Relaxed structures: BaSrF4

In BaSrF4, one Sr atom in 4 was replaced by Ca or Y. All runs used one cell of 24 atoms, in which the atoms and the lattice relaxed.

Ca substituting for Sr in BaSrF4 (R-3m), 1 in 4, relaxed in PBE (GPAW):
{"group": "R-3m", "cell": {"a": 8.546, "c": 20.842}, "sites": [["Ba", "3b", 0, 0, 0.5], ["Ba", "9d", 0, 0.5, 0.5], ["Ca", "3a", 0, 0, 0], ["F", "6c", 0, 0, 0.1159], ["F", "6c", 0, 0, 0.3697], ["F", "18h", 0.0009, 0.5004, 0.8799], ["F", "18h", 0.0074, 0.5037, 0.6303], ["Sr", "9e", 0, 0.5, 0]]}
